Relaxed structures: VPtSe3Te

In VPtSe3Te, every Pt atom was replaced by Ti, Sn, Hf or Re. Each began in the structure of VPtSe3Te, and the atoms and the lattice relaxed within its symmetry.

VPtSe3Te (Pm), spin-polarized, relaxed in rev-vdW-DF2 (VASP):
{"group": "Pm", "cell": {"a": 5.934, "b": 3.65, "c": 6.081, "beta": 92.22}, "sites": [["Pt", "1b", 0.9936, 0.5, 0.9634], ["Se", "1a", 0.7127, 0, 0.8204], ["Se", "1b", 0.2704, 0.5, 0.6492], ["Se", "1b", 0.7858, 0.5, 0.3284], ["Te", "1a", 0.2436, 0, 0.1796], ["V", "1a", 0.994, 0, 0.559]]}

VTiSe3Te (Pm), spin-polarized, relaxed in rev-vdW-DF2 (VASP):
{"group": "Pm", "cell": {"a": 6.087, "b": 3.472, "c": 6.245, "beta": 90.21}, "sites": [["Se", "1a", 0.8288, 0, 0.7394], ["Se", "1b", 0.3366, 0.5, 0.7579], ["Se", "1b", 0.6642, 0.5, 0.2425], ["Te", "1a", 0.1735, 0, 0.2829], ["Ti", "1b", 0.9884, 0.5, 0.985], ["V", "1a", 0.5085, 0, 0.9923]]}

VSnSe3Te (Pm), spin-polarized, relaxed in rev-vdW-DF2 (VASP):
{"group": "Pm", "cell": {"a": 5.975, "b": 3.512, "c": 7.052, "beta": 94.34}, "sites": [["Se", "1a", 0.7207, 0, 0.2], ["Se", "1b", 0.2408, 0.5, 0.3636], ["Se", "1b", 0.7696, 0.5, 0.6439], ["Sn", "1b", 0.9938, 0.5, 0.0203], ["Te", "1a", 0.2964, 0, 0.7895], ["V", "1a", 0.9788, 0, 0.4828]]}

VHfSe3Te (Pm), spin-polarized, relaxed in rev-vdW-DF2 (VASP):
{"group": "Pm", "cell": {"a": 6.277, "b": 3.591, "c": 6.288, "beta": 90.2}, "sites": [["Hf", "1b", 0.9899, 0.5, 0.9821], ["Se", "1a", 0.8199, 0, 0.7335], ["Se", "1b", 0.3475, 0.5, 0.7594], ["Se", "1b", 0.658, 0.5, 0.24], ["Te", "1a", 0.181, 0, 0.2886], ["V", "1a", 0.5037, 0, 0.9964]]}

VReSe3Te (Pm), relaxed in rev-vdW-DF2 (VASP):
{"group": "Pm", "cell": {"a": 6.005, "b": 3.293, "c": 6.487, "beta": 90.03}, "sites": [["Re", "1b", 0.0653, 0.5, 0.9801], ["Se", "1a", 0.1731, 0, 0.7113], ["Se", "1b", 0.3385, 0.5, 0.2685], ["Se", "1b", 0.6734, 0.5, 0.7973], ["Te", "1a", 0.8156, 0, 0.239], ["V", "1a", 0.434, 0, 0.0038]]}

VSnSe3Te (Pm), held on the lattice of VPtSe3Te, spin-polarized, relaxed in r2SCAN+D3(BJ) (VASP):
{"group": "Pm", "cell": {"a": 5.992, "b": 3.679, "c": 6.048, "beta": 92.48}, "sites": [["Se", "1a", 0.7219, 0, 0.8022], ["Se", "1b", 0.2508, 0.5, 0.6584], ["Se", "1b", 0.7498, 0.5, 0.3515], ["Sn", "1b", 0.973, 0.5, 0.9935], ["Te", "1a", 0.3006, 0, 0.1883], ["V", "1a", 0.0039, 0, 0.5062]]}

VSnSe3Te (Pm), held on the lattice of VPtSe3Te, spin-polarized, relaxed in rev-vdW-DF2 (VASP):
{"group": "Pm", "cell": {"a": 5.935, "b": 3.65, "c": 6.08, "beta": 92.21}, "sites": [["Se", "1a", 0.7135, 0, 0.7902], ["Se", "1b", 0.2548, 0.5, 0.6584], ["Se", "1b", 0.7474, 0.5, 0.3597], ["Sn", "1b", 0.9658, 0.5, 0.9951], ["Te", "1a", 0.3056, 0, 0.1896], ["V", "1a", 0.0129, 0, 0.5069]]}
